Relaxed structures: AlAsSiSe

A uniaxial stress strained AlAsSiSe along [11-20]. Positive strain is tensile. Indices refer to the conventional cell of the ordered crystal (P3m1). The atoms and the rest of the lattice relaxed, so that the only stress is the imposed one.

AlAsSiSe (P3m1), relaxed in LDA (VASP):
{"group": "P3m1", "cell": {"a": 3.693, "c": 7.819}, "sites": [["Al", "1a", 0, 0, 0.011], ["As", "1c", "2/3", "1/3", 0.5629], ["Se", "1b", "1/3", "2/3", 0.1579], ["Si", "1a", 0, 0, 0.7019]]}

AlAsSiSe (P3m1), relaxed in optB88-vdW (CP2K):
{"group": "P3m1", "cell": {"a": 3.77, "c": 7.964}, "sites": [["Al", "1a", 0, 0, 0.0097], ["As", "1c", "2/3", "1/3", 0.5663], ["Se", "1b", "1/3", "2/3", 0.1528], ["Si", "1a", 0, 0, 0.7049]]}

AlAsSiSe (P3m1), -1% uniaxial strain along [11-20], relaxed in HSE06+D3 (VASP):
{"group": "Cm", "cell": {"a": 6.434, "b": 3.669, "c": 8.191, "beta": 90.42}, "sites": [["Al", "2a", 0.4994, 0.5, 0.9954], ["As", "2a", 0.334, 0, 0.4228], ["Se", "2a", 0.1661, 0.5, 0.8563], ["Si", "2a", 0.0005, 0, 0.2917]]}

AlAsSiSe (P3m1), -1% uniaxial strain along [11-20], relaxed in rVV10 (our DFT code):
{"group": "Cm", "cell": {"a": 6.572, "b": 3.749, "c": 7.962, "beta": 90.41}, "sites": [["Al", "2a", 0.4994, 0.5, 0.9899], ["As", "2a", 0.3341, 0, 0.4346], ["Se", "2a", 0.1661, 0.5, 0.8452], ["Si", "2a", 0.0004, 0, 0.2967]]}

AlAsSiSe (P3m1), -1% uniaxial strain along [11-20], relaxed in r2SCAN+D3(BJ) (our DFT code):
{"group": "Cm", "cell": {"a": 6.444, "b": 3.675, "c": 8.027, "beta": 90.4}, "sites": [["Al", "2a", 0.4994, 0.5, 0.9925], ["As", "2a", 0.3339, 0, 0.4283], ["Se", "2a", 0.1662, 0.5, 0.8511], ["Si", "2a", 0.0004, 0, 0.2944]]}

AlAsSiSe (P3m1), -1% uniaxial strain along [11-20], relaxed in LDA (VASP):
{"group": "Cm", "cell": {"a": 6.411, "b": 3.656, "c": 7.855, "beta": 90.46}, "sites": [["Al", "2a", 0.4992, 0.5, 0.9897], ["As", "2a", 0.3343, 0, 0.4366], ["Se", "2a", 0.1659, 0.5, 0.8425], ["Si", "2a", 0.0006, 0, 0.2976]]}

AlAsSiSe (P3m1), -1% uniaxial strain along [11-20], relaxed in optB88-vdW (CP2K):
{"group": "Cm", "cell": {"a": 6.545, "b": 3.733, "c": 7.996, "beta": 90.38}, "sites": [["Al", "2a", 0.4994, 0.5, 0.9909], ["As", "2a", 0.334, 0, 0.4332], ["Se", "2a", 0.1662, 0.5, 0.8475], ["Si", "2a", 0.0004, 0, 0.2947]]}

AlAsSiSe (P3m1), +1% uniaxial strain along [11-20], relaxed in HSE06+D3 (VASP):
{"group": "Cm", "cell": {"a": 6.404, "b": 3.743, "c": 8.133, "beta": 90.43}, "sites": [["Al", "2a", 0.4993, 0.5, 0.9943], ["As", "2a", 0.1675, 0.5, 0.4233], ["Se", "2a", 0.3327, 0, 0.8562], ["Si", "2a", 0.0005, 0, 0.2925]]}

AlAsSiSe (P3m1), +1% uniaxial strain along [11-20], relaxed in rVV10 (our DFT code):
{"group": "Cm", "cell": {"a": 6.543, "b": 3.825, "c": 7.907, "beta": 90.44}, "sites": [["Al", "2a", 0.4994, 0.5, 0.9887], ["As", "2a", 0.1675, 0.5, 0.4352], ["Se", "2a", 0.3326, 0, 0.845], ["Si", "2a", 0.0005, 0, 0.2975]]}

AlAsSiSe (P3m1), +1% uniaxial strain along [11-20], relaxed in r2SCAN+D3(BJ) (our DFT code):
{"group": "Cm", "cell": {"a": 6.415, "b": 3.749, "c": 7.982, "beta": 90.41}, "sites": [["Al", "2a", 0.4993, 0.5, 0.9915], ["As", "2a", 0.1674, 0.5, 0.4285], ["Se", "2a", 0.3328, 0, 0.8512], ["Si", "2a", 0.0005, 0, 0.2951]]}

AlAsSiSe (P3m1), +1% uniaxial strain along [11-20], relaxed in LDA (VASP):
{"group": "Cm", "cell": {"a": 6.382, "b": 3.73, "c": 7.788, "beta": 90.47}, "sites": [["Al", "2a", 0.4992, 0.5, 0.9883], ["As", "2a", 0.1676, 0.5, 0.4375], ["Se", "2a", 0.3325, 0, 0.8419], ["Si", "2a", 0.0006, 0, 0.2987]]}

AlAsSiSe (P3m1), +1% uniaxial strain along [11-20], relaxed in optB88-vdW (CP2K):
{"group": "Cm", "cell": {"a": 6.517, "b": 3.809, "c": 7.941, "beta": 90.42}, "sites": [["Al", "2a", 0.4993, 0.5, 0.9898], ["As", "2a", 0.1675, 0.5, 0.4338], ["Se", "2a", 0.3326, 0, 0.8472], ["Si", "2a", 0.0005, 0, 0.2955]]}

AlAsSiSe (P3m1), +2% uniaxial strain along [11-20], relaxed in HSE06+D3 (VASP):
{"group": "Cm", "cell": {"a": 6.389, "b": 3.78, "c": 8.115, "beta": 90.95}, "sites": [["Al", "2a", 0.4985, 0.5, 0.9939], ["As", "2a", 0.1687, 0.5, 0.4232], ["Se", "2a", 0.3316, 0, 0.8565], ["Si", "2a", 0.0012, 0, 0.2927]]}

AlAsSiSe (P3m1), +2% uniaxial strain along [11-20], relaxed in rVV10 (our DFT code):
{"group": "Cm", "cell": {"a": 6.528, "b": 3.863, "c": 7.879, "beta": 90.88}, "sites": [["Al", "2a", 0.4986, 0.5, 0.9881], ["As", "2a", 0.1685, 0.5, 0.4355], ["Se", "2a", 0.3318, 0, 0.8448], ["Si", "2a", 0.0011, 0, 0.2979]]}

AlAsSiSe (P3m1), +2% uniaxial strain along [11-20], relaxed in r2SCAN+D3(BJ) (our DFT code):
{"group": "Cm", "cell": {"a": 6.4, "b": 3.786, "c": 7.956, "beta": 90.89}, "sites": [["Al", "2a", 0.4987, 0.5, 0.991], ["As", "2a", 0.1683, 0.5, 0.4287], ["Se", "2a", 0.332, 0, 0.8512], ["Si", "2a", 0.001, 0, 0.2954]]}

AlAsSiSe (P3m1), +2% uniaxial strain along [11-20], relaxed in LDA (VASP):
{"group": "Cm", "cell": {"a": 6.367, "b": 3.767, "c": 7.752, "beta": 90.94}, "sites": [["Al", "2a", 0.4985, 0.5, 0.9875], ["As", "2a", 0.1685, 0.5, 0.4381], ["Se", "2a", 0.3318, 0, 0.8414], ["Si", "2a", 0.0012, 0, 0.2993]]}

AlAsSiSe (P3m1), +2% uniaxial strain along [11-20], relaxed in optB88-vdW (CP2K):
{"group": "Cm", "cell": {"a": 6.503, "b": 3.846, "c": 7.914, "beta": 90.83}, "sites": [["Al", "2a", 0.4988, 0.5, 0.9892], ["As", "2a", 0.1683, 0.5, 0.4342], ["Se", "2a", 0.332, 0, 0.847], ["Si", "2a", 0.0009, 0, 0.2959]]}

AlAsSiSe (P3m1), +2% uniaxial strain along [11-20], other dimensions held, relaxed in HSE06+D3 (VASP):
{"group": "Cm", "cell": {"a": 6.418, "b": 3.78, "c": 8.16, "beta": 90.0}, "sites": [["Al", "2a", 0.0011, 0, 0.0054], ["As", "2a", 0.1638, 0.5, 0.5786], ["Se", "2a", 0.3365, 0, 0.1416], ["Si", "2a", 0.4986, 0.5, 0.7081]]}

AlAsSiSe (P3m1), +2% uniaxial strain along [11-20], other dimensions held, relaxed in rVV10 (our DFT code):
{"group": "Cm", "cell": {"a": 6.559, "b": 3.863, "c": 7.935, "beta": 90.0}, "sites": [["Al", "2a", 0.0008, 0, 0.0111], ["As", "2a", 0.1643, 0.5, 0.5665], ["Se", "2a", 0.336, 0, 0.153], ["Si", "2a", 0.4989, 0.5, 0.7031]]}

AlAsSiSe (P3m1), +2% uniaxial strain along [11-20], other dimensions held, relaxed in r2SCAN+D3(BJ) (our DFT code):
{"group": "Cm", "cell": {"a": 6.43, "b": 3.786, "c": 8.003, "beta": 90.0}, "sites": [["Al", "2a", 0.001, 0, 0.0082], ["As", "2a", 0.164, 0.5, 0.5732], ["Se", "2a", 0.3364, 0, 0.1468], ["Si", "2a", 0.4987, 0.5, 0.7055]]}

AlAsSiSe (P3m1), +2% uniaxial strain along [11-20], other dimensions held, relaxed in LDA (VASP):
{"group": "Cm", "cell": {"a": 6.397, "b": 3.767, "c": 7.826, "beta": 90.0}, "sites": [["Al", "2a", 0.0009, 0, 0.0112], ["As", "2a", 0.1639, 0.5, 0.5648], ["Se", "2a", 0.3364, 0, 0.1555], ["Si", "2a", 0.4988, 0.5, 0.7022]]}

AlAsSiSe (P3m1), +2% uniaxial strain along [11-20], other dimensions held, relaxed in optB88-vdW (CP2K):
{"group": "Cm", "cell": {"a": 6.531, "b": 3.846, "c": 7.969, "beta": 90.0}, "sites": [["Al", "2a", 0.0008, 0, 0.01], ["As", "2a", 0.1643, 0.5, 0.5678], ["Se", "2a", 0.336, 0, 0.1509], ["Si", "2a", 0.4989, 0.5, 0.705]]}
